Li2AgPSeS3 (Cm)

Li2AgPSeS3 was built from Li2AgAsS4 (I-42m) by replacing As by P, then replacing 25% of the S by Se in an ordered pattern.

How was it computed?
Our DFT code relaxed the cell in r2SCAN, with our DFT code's soft PAW datasets, plane waves to 500 eV, Gaussian smearing of 0.02 eV. That geometry also served for the hybrid HSE06 (our DFT code). A copy was also relaxed with PBEsol (our DFT code).

Computing times, on virtual CPUs of a shared AMD EPYC server
Method | k-points | One run
r2SCAN (our DFT code) | 6×6×6 | 2.2 min on 1 CPU
PBEsol (our DFT code) | 6×6×6 | 71 s on 1 CPU
HSE06 (our DFT code) | 4×4×4 | 96 s on 1 CPU
One run is the wall time to compute the 8-atom cell from scratch, at fixed geometry with those k-points, plus any analysis of its bands, orbitals and charges, which differs between methods.

The formation energy's elemental references include orthorhombic P and the S8 molecule.

Where are the atoms?
data_Li2AgPSeS3
_symmetry_space_group_name_H-M 'Cm'
_symmetry_Int_Tables_number 8
_cell_length_a 8.037
_cell_length_b 7.998
_cell_length_c 6.49
_cell_angle_alpha 90
_cell_angle_beta 127.52
_cell_angle_gamma 90
loop_
_atom_site_label
_atom_site_fract_x
_atom_site_fract_y
_atom_site_fract_z
Li1 0.0092 0.2634 0.51
Se1 0.8383 0 0.2542
S1 0.38 0.2078 0.7582
S2 0.3964 0 0.2248
P1 0.4903 0 0.9933
Ag1 0.9966 0 0.9914

What does the calculation predict?
Property | r2SCAN | HSE06 | PBEsol
Band gap (eV) | 2.24 | 2.98 | 1.75
Formation energy (eV/atom) | −0.783 | n/a | −0.662
Volume per atom (Å³) | 20.68 | n/a | 20.08
Mean static permittivity | 7.7 | n/a | 8.3
Bulk modulus (GPa) | n/a | n/a | 41
Harmonic-mean hole mass (m_e) | 1.06 | n/a | 1.06

In r2SCAN the gap is indirect; the valence edge is mainly S p, Se p and Ag d. The cohesive energies that follow leave out zero-point motion and spin-orbit coupling. Auxiliary-field quantum Monte Carlo (AFQMC, in our DFT code with VASP) gives a cohesive energy of 3.45 ± 0.07 eV/atom at the r2SCAN geometry, while PBEsol gives 3.58, r2SCAN gives 3.37, Hartree-Fock gives 1.95 and the RPA on Hartree-Fock's orbitals gives 3.07.

What is known of its stability?
At 0 K, r2SCAN finds no imaginary vibration at the zone centre.